Relaxed structures: Cu2TlTe2

In Cu2TlTe2, one Cu atom in 10 was replaced by Li or Ni. All runs used one cell of 25 atoms, in which the atoms and the lattice relaxed.

Cu2TlTe2 (I4/mmm), relaxed in PBE (Quantum ESPRESSO):
{"group": "I4/mmm", "cell": {"a": 4.027, "c": 15.677}, "sites": [["Cu", "4d", 0, 0.5, 0.25], ["Te", "4e", 0, 0, 0.3596], ["Tl", "2a", 0, 0, 0]]}

Cu2TlTe2 (I4/mmm), relaxed in SCAN (VASP):
{"group": "I4/mmm", "cell": {"a": 3.966, "c": 15.441}, "sites": [["Cu", "4d", 0, 0.5, 0.25], ["Te", "4e", 0, 0, 0.3578], ["Tl", "2a", 0, 0, 0]]}

Li substituting for Cu in Cu2TlTe2 (I4/mmm), 1 in 10, relaxed in PBE (Quantum ESPRESSO):
{"group": "I-4", "cell": {"a": 9.06, "c": 15.625}, "sites": [["Cu", "2a", 0, 0, 0], ["Cu", "8g", 0.0955, 0.3, 0.9992], ["Cu", "8g", 0.1012, 0.3023, 0.5002], ["Li", "2b", 0, 0, 0.5], ["Te", "4f", 0, 0.5, 0.6102], ["Te", "8g", 0.1027, 0.8033, 0.1092], ["Te", "8g", 0.1035, 0.7915, 0.3901], ["Tl", "2c", 0, 0.5, 0.25], ["Tl", "8g", 0.1, 0.8036, 0.7452]]}

Ni substituting for Cu in Cu2TlTe2 (I4/mmm), 1 in 10, relaxed in PBE (Quantum ESPRESSO) (doubtful):
{"group": "I-4", "cell": {"a": 8.956, "c": 15.699}, "sites": [["Cu", "2a", 0, 0, 0], ["Cu", "8g", 0.0999, 0.3016, 0.5001], ["Cu", "8g", 0.1043, 0.2999, 0.9996], ["Ni", "2b", 0, 0, 0.5], ["Te", "4f", 0, 0.5, 0.6107], ["Te", "8g", 0.0953, 0.7963, 0.1104], ["Te", "8g", 0.0957, 0.8096, 0.3925], ["Tl", "2c", 0, 0.5, 0.25], ["Tl", "8g", 0.102, 0.7973, 0.7539]]}

Ni substituting for Cu in Cu2TlTe2 (I4/mmm), 1 in 10, relaxed in SCAN (VASP):
{"group": "I-4", "cell": {"a": 8.811, "c": 15.544}, "sites": [["Cu", "2a", 0, 0, 0], ["Cu", "8g", 0.0992, 0.3028, 0.5006], ["Cu", "8g", 0.1041, 0.3004, 0.9991], ["Ni", "2b", 0, 0, 0.5], ["Te", "4f", 0, 0.5, 0.6096], ["Te", "8g", 0.095, 0.7955, 0.1082], ["Te", "8g", 0.0954, 0.8102, 0.395], ["Tl", "2c", 0, 0.5, 0.25], ["Tl", "8g", 0.1022, 0.7978, 0.7551]]}
